Relaxed structures from a DFT study of As on Zr's site in ZrSiO4 (I41/amd)

They can include metastable forms and reference structures, such as a clean host or a free molecule. Learned potentials proposed many of the starting structures, and made any amorphous part.

A periodic cell (AsO168Si42Zr41, charge +1), relaxed in r2SCAN:
252
Lattice="-13.2452 0 5.988 -6.6226 -13.2452 0 3.3113 3.3113 14.9701" pbc="T T T"
O -4.799 -8.285 0.396
Si -3.334 -4.983 0.745
As -6.64 -8.291 1.14
O -6.631 -12.643 1.15
O -6.636 -10.152 1.184
O -9.941 -12.807 1.825
O -3.348 -6.204 1.823
O -3.324 -3.764 1.821
Zr -3.32 -1.663 2.238
Si -6.634 -11.466 2.255
Si -6.633 -5.113 2.253
O -7.805 -8.291 2.68
O -5.478 -8.29 2.679
O -5.416 -1.704 2.657
O -1.223 -1.62 2.656
O -12.037 -11.593 3.318
O -7.854 -11.506 3.315
O -5.416 -11.5 3.317
O -7.852 -5.072 3.316
O -5.413 -5.072 3.314
Zr -9.95 -11.601 3.744
Zr -9.948 -4.968 3.747
Zr -3.313 -4.969 3.742
Si -6.633 -1.682 3.734
Si -6.642 -8.288 3.85
O -9.94 -9.495 4.175
O -9.942 -7.074 4.173
O -3.343 -7.075 4.169
O -9.941 -2.884 4.17
O -3.316 -2.88 4.158
O -3.324 -0.442 4.16
O -13.295 -9.497 4.823
O -13.295 -7.071 4.822
O -6.632 -2.9 4.806
O -6.633 -0.454 4.798
O -0.005 -0.424 4.807
O -6.643 -9.511 4.869
O -6.641 -7.063 4.866
Zr -13.265 -11.602 5.233
Zr -13.264 -4.954 5.242
Si -9.941 -1.658 5.237
Si -3.317 -1.662 5.235
Zr -6.634 -11.608 5.263
Si -9.962 -8.283 5.261
Zr -6.632 -4.964 5.258
O -17.798 -11.582 5.66
O -15.357 -11.589 5.662
O -11.17 -11.582 5.659
O -8.729 -11.598 5.66
O -11.167 -4.979 5.666
O -8.727 -4.969 5.663
O -4.535 -4.966 5.658
O -2.092 -4.977 5.653
O -15.547 -8.282 6.328
O -11.197 -8.28 6.311
O -8.741 -8.282 6.33
O -4.553 -8.288 6.323
O -8.721 -1.658 6.31
O -4.54 -1.664 6.303
O -2.094 -1.659 6.302
O -11.162 -1.644 6.309
Si -16.58 -11.586 6.733
Si -9.95 -11.59 6.734
Zr -13.295 -8.275 6.718
Si -9.947 -4.971 6.739
Si -3.31 -4.973 6.73
Zr -6.629 -1.656 6.736
Zr -13.252 -1.61 6.735
Zr -6.641 -8.286 6.799
O -13.278 -10.361 7.153
O -6.638 -10.386 7.179
O -13.272 -6.179 7.157
O -6.637 -6.185 7.171
O -13.253 -3.725 7.161
O -6.636 -3.748 7.157
O -6.636 0.441 7.151
O -0.007 0.423 7.165
O -16.597 -10.363 7.807
O -9.947 -10.369 7.806
O -9.944 -6.19 7.813
O -3.315 -6.196 7.797
O -3.307 -3.752 7.798
O -9.947 -3.748 7.806
O -9.95 0.443 7.812
O -3.326 0.433 7.798
Si -13.262 -11.584 8.227
Zr -9.96 -8.281 8.245
Zr -3.314 -8.29 8.236
Si -13.253 -4.953 8.228
Si -6.634 -4.962 8.238
Zr -9.938 -1.658 8.229
Zr -3.315 -1.66 8.225
Si -0.01 1.637 8.246
Zr -16.551 -8.285 8.264
O -14.487 -8.279 8.643
O -12.056 -8.278 8.64
O -12.038 -1.615 8.641
O -7.858 -8.28 8.675
O -5.421 -8.283 8.672
O -7.851 -1.659 8.654
O -5.415 -1.661 8.651
O -1.216 -1.67 8.652
O -14.484 -11.581 9.297
O -12.042 -11.585 9.298
O -14.475 -4.969 9.299
O -12.032 -4.965 9.304
O -7.851 -4.963 9.309
O -5.41 -4.966 9.296
O -1.232 1.641 9.313
O 1.211 1.637 9.312
Zr -16.564 -11.601 9.732
Si -13.261 -8.281 9.725
Zr -9.931 -4.969 9.735
Zr -3.31 -4.974 9.716
Si -6.631 -1.66 9.729
Si 0.002 -1.669 9.73
Si -13.251 -1.642 9.722
Zr -3.323 1.651 9.727
Si -6.638 -8.285 9.751
O -3.316 -7.082 10.136
O -9.943 -2.877 10.149
O -3.315 -2.871 10.14
O -3.32 -0.434 10.12
O -16.589 -9.496 10.156
O -9.951 -9.499 10.156
O -9.946 -7.063 10.16
O -9.944 -0.44 10.156
O -13.264 -9.5 10.795
O -6.642 -9.51 10.81
O -13.261 -7.061 10.793
O -6.639 -7.065 10.821
O -13.248 -2.869 10.786
O -6.631 -2.876 10.808
O -6.643 -0.435 10.793
O 0.007 -0.447 10.799
Si -16.575 -8.286 11.244
Si -9.939 -8.283 11.233
Si -3.319 -8.304 11.204
Zr -13.239 -4.97 11.221
Zr -6.592 -4.97 11.23
Si -9.937 -1.664 11.228
Si -3.318 -1.644 11.201
Zr -6.63 1.647 11.225
Zr -0.01 1.642 11.234
O -15.349 -11.593 11.646
O -4.524 -4.983 11.593
O -2.103 -4.984 11.591
O -17.788 -11.607 11.653
O -11.133 -4.973 11.66
O -8.683 -4.973 11.667
O -4.54 1.641 11.652
O -2.103 1.64 11.655
O 2.085 1.654 11.655
O -15.348 -8.288 12.3
O -11.158 -8.286 12.306
O -8.719 -8.285 12.306
O -4.544 -8.334 12.269
O -11.155 -1.668 12.302
O -8.716 -1.673 12.301
O -4.545 -1.602 12.263
O -2.091 -1.603 12.263
Zr -13.25 -8.286 12.724
Zr -6.622 -8.287 12.734
Si -9.906 -4.98 12.728
Si -3.315 -4.974 12.693
Zr -13.247 -1.669 12.725
Zr -6.62 -1.663 12.724
Zr -0.017 -1.665 12.722
Si -9.941 1.642 12.724
Si -3.321 1.633 12.73
O -13.249 -10.38 13.149
O -13.229 -6.195 13.135
O -13.23 -3.757 13.134
O -6.635 0.425 13.145
O -6.634 -10.378 13.156
O -6.495 -6.194 13.179
O -6.492 -3.756 13.175
O -0.003 0.424 13.153
O -3.315 -3.677 13.629
O -3.315 -6.254 13.657
O -16.568 -10.383 13.792
O -9.941 -10.395 13.808
O -9.897 -6.195 13.811
O -9.896 -3.769 13.814
O -9.935 0.421 13.796
O -3.32 0.418 13.811
Zr -3.319 -1.717 14.149
Zr -9.934 -8.305 14.225
Zr -3.32 -8.228 14.152
Si -13.222 -4.977 14.21
Si -6.419 -4.975 14.244
Zr -9.931 -1.667 14.224
Si -6.629 1.642 14.219
Si -0.008 1.645 14.223
O -14.462 -8.284 14.642
O -12.023 -8.283 14.646
O -7.84 -8.279 14.65
O -5.398 -8.269 14.65
O -12.023 -1.677 14.646
O -7.838 -1.677 14.648
O -5.398 -1.68 14.645
O -1.241 -1.682 14.643
O -14.446 -4.976 15.274
O -11.999 -4.979 15.282
O -7.652 -4.976 15.318
O -7.847 1.641 15.295
O -5.408 1.627 15.292
O -1.228 1.631 15.299
O 1.212 1.661 15.299
O -5.154 -4.975 15.368
Si -13.244 -8.287 15.717
Si -6.619 -8.277 15.72
Zr -9.922 -4.987 15.701
Si -6.617 -1.675 15.718
Zr -9.943 1.638 15.718
Zr -3.321 1.595 15.718
O -16.562 -9.519 16.118
O -9.94 -9.534 16.146
O -9.927 -7.078 16.142
O -9.924 -2.903 16.149
O -3.319 -0.622 16.121
O -9.937 -0.458 16.144
O -3.325 -3.117 16.152
O -13.24 -9.513 16.782
O -13.241 -7.07 16.795
O -6.608 -7.055 16.798
O -13.242 -2.887 16.795
O -6.606 -2.898 16.795
O -6.626 -0.459 16.798
Si -9.943 -8.305 17.21
Zr -13.278 -4.977 17.208
Si -9.942 -1.677 17.217
Zr -6.635 1.645 17.21
Zr -6.667 -4.974 17.254
O -11.184 -4.981 17.635
O -8.74 -4.981 17.642
O -8.722 1.648 17.644
O -4.535 1.601 17.624
O -15.338 -8.335 18.255
O -11.164 -8.287 18.286
O -11.162 -1.673 18.291
O -8.724 -1.677 18.294
Zr -13.262 -8.287 18.709
Si -9.979 -4.974 18.711
Si -9.943 1.661 18.718
O -6.623 2.867 19.129
O -13.384 -6.194 19.16
O -13.388 -3.758 19.157
O -9.944 0.444 19.796
O -9.941 2.879 19.797
Si -13.47 -4.975 20.225
O -12.044 -1.671 20.635

A periodic cell (AsO168Si42Zr41, charge -1), relaxed in r2SCAN:
252
Lattice="-13.2452 0 5.988 -6.6226 -13.2452 0 3.3113 3.3113 14.9701" pbc="T T T"
O -4.501 -8.264 0.353
Si -3.309 -4.965 0.75
O -6.623 -10.417 1.135
O -6.623 -12.837 1.196
O -9.934 -12.812 1.821
O -3.299 -6.177 1.83
O -3.313 -3.744 1.821
Si -6.623 -11.59 2.243
Si -6.622 -4.974 2.243
Zr -3.311 -1.655 2.245
O -5.402 -1.652 2.673
O -1.222 -1.664 2.675
O -7.887 -8.271 2.754
O -5.358 -8.271 2.755
O -12.028 -11.595 3.32
O -7.841 -11.589 3.325
O -7.841 -4.975 3.321
O -5.404 -4.975 3.321
Zr -9.931 -11.583 3.742
Si -6.623 -8.278 3.749
Zr -9.932 -4.973 3.743
Zr -3.312 -4.973 3.743
Si -6.622 -1.657 3.743
O -9.953 -9.505 4.183
O -9.957 -7.052 4.184
O -3.291 -7.051 4.184
O -9.933 -2.877 4.168
O -3.312 -2.876 4.169
O -3.311 -0.436 4.169
O -13.236 -9.499 4.812
O -6.623 -9.499 4.837
O -13.237 -7.057 4.812
O -6.623 -7.059 4.84
O -6.622 -2.876 4.816
O -6.623 -0.437 4.816
O -0.001 -0.439 4.818
Zr -13.246 -11.586 5.24
Zr -6.623 -11.583 5.236
Si -9.942 -8.279 5.244
Zr -13.245 -4.968 5.241
Zr -6.623 -4.976 5.237
Si -9.933 -1.658 5.24
Si -3.311 -1.656 5.24
O -17.765 -11.604 5.657
O -15.332 -11.589 5.667
O -11.155 -11.595 5.667
O -8.714 -11.591 5.669
O -11.154 -4.961 5.669
O -8.714 -4.965 5.669
O -4.531 -4.966 5.667
O -2.088 -4.962 5.668
O -15.323 -8.28 6.295
O -11.158 -8.279 6.324
O -8.721 -8.279 6.318
O -4.527 -8.279 6.318
O -11.151 -1.66 6.313
O -8.713 -1.657 6.312
O -4.531 -1.656 6.313
O -2.092 -1.656 6.313
Si -16.555 -11.591 6.737
Si -9.935 -11.59 6.738
Zr -13.254 -8.278 6.739
Zr -6.625 -8.279 6.73
Si -9.934 -4.966 6.74
Si -3.311 -4.967 6.737
Zr -13.246 -1.651 6.735
Zr -6.624 -1.655 6.736
O -13.244 -10.372 7.163
O -6.624 -10.372 7.169
O -13.244 -6.186 7.164
O -6.625 -6.186 7.167
O -13.245 -3.748 7.162
O -6.624 -3.746 7.161
O -6.623 0.434 7.163
O 0 0.435 7.164
O -16.549 -10.379 7.815
O -9.935 -10.372 7.813
O -9.935 -6.186 7.813
O -3.311 -6.186 7.809
O -9.932 -3.747 7.813
O -3.312 -3.747 7.808
O -9.934 0.432 7.808
O -3.312 0.435 7.809
Si -13.246 -11.591 8.235
Zr -16.592 -8.278 8.227
Zr -9.94 -8.278 8.232
Zr -3.312 -8.279 8.234
Si -13.245 -4.966 8.234
Si -6.624 -4.965 8.234
Zr -9.936 -1.654 8.234
Zr -3.312 -1.655 8.236
Si -0.001 1.653 8.238
O -14.471 -8.279 8.654
O -12.029 -8.279 8.665
O -7.846 -8.278 8.659
O -5.405 -8.279 8.659
O -12.023 -1.665 8.664
O -7.844 -1.656 8.658
O -5.403 -1.655 8.656
O -1.22 -1.655 8.656
O -18.65 -11.589 9.313
O -14.464 -11.594 9.31
O -12.026 -11.589 9.306
O -14.461 -4.963 9.31
O -12.025 -4.968 9.307
O -7.843 -4.965 9.307
O -5.403 -4.965 9.302
O -1.222 1.652 9.308
O 1.22 1.654 9.309
Zr -16.561 -11.584 9.73
Si -13.257 -8.279 9.729
Si -6.626 -8.279 9.731
Zr -9.934 -4.968 9.733
Zr -3.31 -4.967 9.735
Si -13.245 -1.657 9.732
Si -6.623 -1.654 9.729
Si 0 -1.654 9.728
Zr -3.313 1.655 9.732
O -3.311 -2.871 10.149
O -16.539 -9.505 10.171
O -9.935 -9.499 10.156
O -9.935 -7.059 10.157
O -3.312 -7.062 10.153
O -9.933 -2.876 10.158
O -9.933 -0.436 10.156
O -3.312 -0.434 10.152
O -13.25 -9.498 10.804
O -6.629 -9.501 10.8
O -13.25 -7.059 10.804
O -6.625 -7.058 10.8
O -13.244 -2.876 10.806
O -6.625 -2.874 10.799
O -6.624 -0.435 10.801
O 0.003 -0.435 10.8
Si -16.552 -8.279 11.231
Si -9.934 -8.279 11.228
Si -3.312 -8.282 11.228
Zr -13.245 -4.968 11.228
Zr -6.616 -4.966 11.23
Si -9.933 -1.655 11.228
Si -3.311 -1.654 11.226
Zr -6.624 1.657 11.228
Zr 0 1.656 11.23
O -4.53 -4.961 11.632
O -2.09 -4.961 11.631
O -17.777 -11.594 11.657
O -15.336 -11.595 11.656
O -11.154 -4.968 11.652
O -8.715 -4.968 11.652
O -4.532 1.653 11.654
O -2.094 1.652 11.652
O 2.092 1.661 11.654
O -15.334 -8.279 12.309
O -11.155 -8.28 12.299
O -8.715 -8.279 12.3
O -4.539 -8.296 12.287
O -11.153 -1.655 12.3
O -8.714 -1.655 12.301
O -4.535 -1.647 12.291
O -2.087 -1.646 12.291
Zr -13.248 -8.279 12.724
Zr -6.618 -8.276 12.726
Si -9.934 -4.968 12.725
Si -3.309 -4.972 12.714
Zr -13.245 -1.655 12.724
Zr -6.619 -1.657 12.726
Zr -0.002 -1.659 12.726
Si -3.312 1.65 12.728
Si -9.934 1.653 12.727
O -6.629 -10.372 13.147
O -13.242 -6.187 13.148
O -6.615 -6.184 13.145
O -13.241 -3.746 13.148
O -6.622 -3.747 13.141
O -6.626 0.438 13.148
O 0.003 0.437 13.147
O -13.245 -10.369 13.151
O -3.31 -6.227 13.721
O -3.31 -3.726 13.745
O -16.557 -10.372 13.798
O -9.935 -10.37 13.794
O -9.939 -6.189 13.794
O -9.938 -3.746 13.794
O -9.935 0.434 13.8
O -3.312 0.433 13.801
Zr -9.932 -8.279 14.222
Zr -3.312 -8.249 14.239
Si -13.24 -4.966 14.22
Si -6.619 -4.964 14.222
Zr -9.932 -1.659 14.223
Zr -3.31 -1.678 14.23
Si -6.623 1.655 14.222
Si -0.001 1.655 14.221
O -14.464 -8.278 14.647
O -12.026 -8.278 14.644
O -7.847 -8.277 14.648
O -5.415 -8.292 14.639
O -12.025 -1.654 14.644
O -7.846 -1.655 14.648
O -5.411 -1.647 14.641
O -1.211 -1.647 14.641
O -14.462 -4.966 15.287
O -12.023 -4.967 15.294
O -7.857 -4.968 15.275
O -5.433 -4.953 15.322
O -7.844 1.655 15.293
O -5.404 1.657 15.294
O -1.221 1.658 15.293
O 1.218 1.653 15.294
Si -13.245 -8.279 15.718
Si -6.625 -8.279 15.719
Zr -9.924 -4.968 15.723
As -3.311 -4.931 15.683
Si -6.624 -1.653 15.719
Zr -9.933 1.657 15.721
Zr -3.311 1.651 15.718
O -16.557 -9.5 16.137
O -9.936 -9.499 16.143
O -9.936 -7.061 16.143
O -9.935 -2.872 16.143
O -3.31 -2.845 16.107
O -9.935 -0.434 16.145
O -3.311 -0.423 16.158
O -13.241 -9.5 16.789
O -13.243 -7.059 16.788
O -6.631 -7.066 16.797
O -13.243 -2.874 16.786
O -6.634 -2.865 16.799
O -6.622 -0.431 16.789
Si -9.935 -8.28 17.216
Zr -13.246 -4.967 17.218
Zr -6.587 -4.966 17.209
Si -9.934 -1.654 17.217
Zr -6.623 1.655 17.217
O -11.15 -4.968 17.641
O -8.709 -4.966 17.633
O -8.715 1.66 17.642
O -4.531 1.658 17.642
O -15.33 -8.296 18.276
O -11.154 -8.279 18.288
O -11.155 -1.655 18.287
O -8.716 -1.65 18.291
Zr -13.251 -8.276 18.715
Si -9.924 -4.966 18.709
Si -9.934 1.664 18.718
O -13.253 -6.185 19.133
O -13.246 -3.747 19.13
O -6.618 2.872 19.136
O -9.935 0.436 19.782
O -9.934 2.878 19.793
Si -13.249 -4.965 20.21
O -12.022 -1.657 20.636

A periodic cell (AsO168Si42Zr41, atomic moments summing to 0.9 μB), relaxed in r2SCAN:
252
Lattice="-13.2452 0 5.988 -6.6226 -13.2452 0 3.3113 3.3113 14.9701" pbc="T T T"
O -4.558 -8.281 0.398
Si -3.314 -4.968 0.747
O -6.622 -12.73 1.169
O -6.623 -10.275 1.183
O -9.931 -12.808 1.822
O -3.307 -6.184 1.826
O -3.313 -3.749 1.822
Zr -3.311 -1.656 2.242
Si -6.623 -11.529 2.255
Si -6.623 -5.027 2.254
O -7.806 -8.282 2.66
O -5.445 -8.281 2.659
O -5.404 -1.675 2.665
O -1.217 -1.633 2.664
O -12.029 -11.593 3.317
O -7.843 -11.549 3.323
O -7.841 -5.008 3.325
O -5.403 -5.007 3.324
Zr -9.939 -11.591 3.741
Zr -9.937 -4.964 3.743
Zr -3.307 -4.965 3.742
Si -6.623 -1.664 3.737
Si -6.625 -8.279 3.801
O -9.918 -9.492 4.163
O -9.917 -7.063 4.163
O -3.332 -7.064 4.162
O -9.933 -2.877 4.169
O -3.308 -2.874 4.164
O -3.313 -0.436 4.165
O -13.255 -9.495 4.814
O -6.625 -9.501 4.841
O -13.255 -7.058 4.814
O -6.625 -7.057 4.839
O -6.623 -2.881 4.813
O -6.623 -0.441 4.808
O 0.001 -0.429 4.813
Zr -13.25 -11.59 5.234
Si -9.932 -8.277 5.242
Zr -13.249 -4.954 5.24
Si -9.932 -1.654 5.238
Si -3.31 -1.655 5.238
Zr -6.623 -11.601 5.252
Zr -6.621 -4.956 5.25
O -17.777 -11.584 5.661
O -15.338 -11.589 5.663
O -11.155 -11.58 5.659
O -8.716 -11.589 5.664
O -11.154 -4.971 5.663
O -8.714 -4.966 5.666
O -4.529 -4.964 5.665
O -2.09 -4.972 5.659
O -15.376 -8.276 6.305
O -11.158 -8.275 6.306
O -8.714 -8.277 6.317
O -4.538 -8.28 6.315
O -8.712 -1.655 6.311
O -4.531 -1.657 6.308
O -2.088 -1.654 6.308
O -11.151 -1.647 6.311
Si -16.559 -11.587 6.734
Si -9.937 -11.586 6.735
Zr -13.254 -8.271 6.724
Si -9.935 -4.966 6.738
Si -3.307 -4.968 6.737
Zr -6.621 -1.652 6.737
Zr -13.244 -1.619 6.733
Zr -6.624 -8.278 6.774
O -13.249 -10.362 7.156
O -6.625 -10.374 7.17
O -13.247 -6.176 7.157
O -6.626 -6.183 7.167
O -13.243 -3.729 7.16
O -6.626 -3.744 7.161
O -6.623 0.442 7.155
O 0.001 0.433 7.164
O -16.552 -10.371 7.812
O -9.935 -10.366 7.806
O -9.934 -6.186 7.81
O -3.31 -6.19 7.806
O -9.936 -3.745 7.808
O -3.307 -3.747 7.806
O -9.937 0.439 7.809
O -3.315 0.438 7.802
Si -13.246 -11.583 8.229
Zr -16.535 -8.278 8.227
Zr -9.939 -8.277 8.236
Zr -3.307 -8.279 8.233
Si -13.242 -4.953 8.229
Si -6.624 -4.962 8.237
Zr -9.932 -1.653 8.231
Zr -3.31 -1.656 8.23
Si 0 1.65 8.24
O -14.461 -8.275 8.649
O -12.028 -8.274 8.649
O -7.844 -8.276 8.666
O -5.407 -8.279 8.666
O -7.843 -1.653 8.655
O -5.406 -1.654 8.654
O -1.214 -1.658 8.654
O -12.026 -1.631 8.651
O -14.465 -11.583 9.302
O -12.027 -11.584 9.302
O -18.649 -11.549 9.312
O -14.461 -4.962 9.304
O -12.023 -4.961 9.304
O -7.843 -4.963 9.308
O -5.402 -4.964 9.301
O -1.221 1.651 9.308
O 1.221 1.651 9.309
Zr -16.553 -11.591 9.729
Si -13.242 -8.276 9.727
Si -6.625 -8.279 9.742
Zr -9.928 -4.965 9.734
Zr -3.308 -4.967 9.736
Si -6.624 -1.654 9.729
Si 0.005 -1.658 9.73
Si -13.244 -1.646 9.725
Zr -3.312 1.655 9.729
O -16.577 -9.492 10.149
O -3.31 -7.071 10.146
O -3.31 -2.866 10.147
O -3.312 -0.431 10.135
O -9.935 -9.497 10.153
O -9.934 -7.059 10.157
O -9.935 -2.873 10.152
O -9.934 -0.435 10.155
O -13.245 -9.496 10.798
O -6.632 -9.504 10.805
O -13.245 -7.056 10.796
O -6.627 -7.059 10.811
O -13.242 -2.869 10.794
O -6.625 -2.872 10.804
O -6.632 -0.431 10.796
O 0.011 -0.436 10.799
Si -16.563 -8.278 11.23
Si -9.932 -8.28 11.229
Si -3.311 -8.292 11.218
Zr -13.24 -4.965 11.223
Zr -6.601 -4.965 11.232
Si -9.931 -1.656 11.228
Si -3.311 -1.643 11.217
Zr -6.62 1.654 11.225
Zr 0 1.651 11.232
O -15.338 -11.585 11.647
O -4.526 -4.971 11.621
O -2.094 -4.971 11.619
O -17.777 -11.595 11.654
O -11.144 -4.968 11.652
O -8.702 -4.968 11.657
O -4.53 1.649 11.652
O -2.093 1.647 11.653
O 2.094 1.661 11.654
O -15.338 -8.279 12.293
O -11.153 -8.283 12.3
O -8.713 -8.282 12.302
O -4.539 -8.317 12.278
O -11.152 -1.657 12.299
O -8.711 -1.661 12.3
O -4.54 -1.614 12.275
O -2.082 -1.613 12.275
Zr -13.243 -8.279 12.722
Zr -6.616 -8.279 12.73
Si -9.923 -4.972 12.725
Si -3.31 -4.967 12.721
Zr -13.242 -1.66 12.725
Zr -6.614 -1.657 12.725
Zr -0.007 -1.658 12.725
Si -3.311 1.639 12.729
Si -9.932 1.653 12.724
O -13.244 -10.371 13.148
O -13.238 -6.188 13.141
O -13.238 -3.75 13.141
O -6.629 0.435 13.145
O -6.627 -10.372 13.152
O -6.58 -6.186 13.161
O -6.578 -3.75 13.159
O 0.006 0.434 13.151
O -3.31 -6.251 13.679
O -3.31 -3.675 13.667
O -16.557 -10.372 13.793
O -9.934 -10.383 13.801
O -9.924 -6.191 13.799
O -9.924 -3.753 13.801
O -9.929 0.432 13.796
O -3.311 0.424 13.807
Zr -9.931 -8.292 14.222
Zr -3.311 -8.22 14.19
Si -13.237 -4.969 14.216
Si -6.559 -4.968 14.235
Zr -9.929 -1.66 14.222
Zr -3.31 -1.715 14.191
Si -6.623 1.652 14.22
Si 0.001 1.654 14.222
O -14.46 -8.279 14.641
O -12.023 -8.279 14.642
O -7.841 -8.28 14.648
O -5.401 -8.272 14.647
O -12.022 -1.662 14.643
O -7.841 -1.659 14.647
O -5.401 -1.661 14.644
O -1.22 -1.662 14.644
O -14.459 -4.968 15.283
O -12.018 -4.97 15.289
O -7.806 -4.968 15.292
O -5.403 1.645 15.293
O -1.218 1.646 15.297
O -7.841 1.652 15.294
O 1.22 1.662 15.296
O -5.379 -4.97 15.371
Si -13.241 -8.28 15.716
Si -6.62 -8.277 15.718
Zr -9.934 -4.975 15.711
Si -6.619 -1.658 15.717
Zr -3.312 1.618 15.715
Zr -9.933 1.651 15.719
As -3.315 -4.975 16.027
O -16.555 -9.506 16.126
O -9.935 -9.516 16.143
O -9.932 -7.069 16.141
O -9.93 -2.883 16.145
O -3.312 -0.512 16.141
O -9.933 -0.442 16.143
O -3.312 -2.967 16.151
O -13.236 -9.503 16.784
O -13.241 -7.062 16.791
O -6.63 -7.062 16.798
O -13.24 -2.877 16.792
O -6.627 -2.874 16.797
O -6.62 -0.44 16.794
Si -9.937 -8.292 17.211
Zr -13.265 -4.969 17.213
Zr -6.651 -4.967 17.212
Si -9.935 -1.661 17.216
Zr -6.624 1.654 17.213
O -11.166 -4.969 17.639
O -8.726 -4.97 17.636
O -4.529 1.632 17.633
O -8.713 1.658 17.642
O -15.328 -8.317 18.265
O -11.155 -8.282 18.287
O -11.155 -1.658 18.29
O -8.716 -1.658 18.291
Zr -13.252 -8.278 18.711
Si -9.95 -4.965 18.71
Si -9.933 1.67 18.718
O -13.287 -6.186 19.145
O -13.29 -3.75 19.144
O -6.615 2.874 19.133
O -9.933 0.448 19.789
O -9.933 2.886 19.794
Si -13.312 -4.968 20.219
O -12.025 -1.656 20.635
